Computed properties of Ba2Pd6GaAl (R-3)

The starting structure is a calculated one from the Alexandria database (agm004931672).

Method
Structure relaxed by PBEsol in our DFT code. Also run on that structure: the hybrid HSE06 (our DFT code). Relaxed separately: the machine-learned potential PET-OMat-S.

Computing times, on virtual CPUs of a shared AMD EPYC server
Method | k-points | One run
PBEsol (our DFT code) | 6×6×6 | 57 s on 1 CPU
r2SCAN (VASP) | 6×6×6 | not given
HSE06 (our DFT code) | 6×6×6 | 44 s on 8 CPUs
PET-OMat-S | n/a | under 1 s on 1 CPU
One run is the wall time to compute the 10-atom cell from scratch, at fixed geometry with those k-points, plus any analysis of its bands, orbitals and charges, which differs between methods.

HSE06 tends to make a metal's bands too wide and its moments too large, so a GGA is often nearer to measurement. The density of states is a broadened average over interpolated bands, and can be 20% or more from the value at the Fermi level itself.

Structure
The crystal is trigonal (R-3). Its primitive cell in extended XYZ format, in Å:
10
Lattice="3.3193 1.9164 5.4522 -3.3193 1.9164 5.4522 0 -3.8327 5.4522" pbc="T T T"
Al 0 0 8.178
Ga 0 0 0
Pd -0.433 2.326 8.89
Pd 0.433 -2.326 7.467
Pd 2.231 -0.788 8.89
Pd -2.231 0.788 7.467
Pd -1.798 -1.538 8.89
Pd 1.798 1.538 7.467
Ba 0 0 11.539
Ba 0 0 4.818

Properties
Property | Method and value
Formation energy (eV/atom) | PBEsol gives −0.592, PET-OMat-S gives −0.608
Volume per atom (Å³) | PBEsol gives 20.81, PET-OMat-S gives 22.15
Bulk modulus (GPa) | PBEsol gives 78, PET-OMat-S gives 55
Density of states at E_F (states/eV per atom) | PBEsol gives 0.28, HSE06 gives 0.16
Shear modulus (GPa) | PBEsol gives 22, PET-OMat-S gives 19
Debye temperature from elasticity (K) | PBEsol gives 202, PET-OMat-S gives 186
Highest phonon at Γ (cm⁻¹) | PBEsol gives 347, PET-OMat-S gives 329

It has no band gap in PBEsol. It has none in HSE06 either.

Stability
At 0 K, PBEsol finds no imaginary vibration at the zone centre, though PET-OMat-S finds a vibration that is very soft or unstable.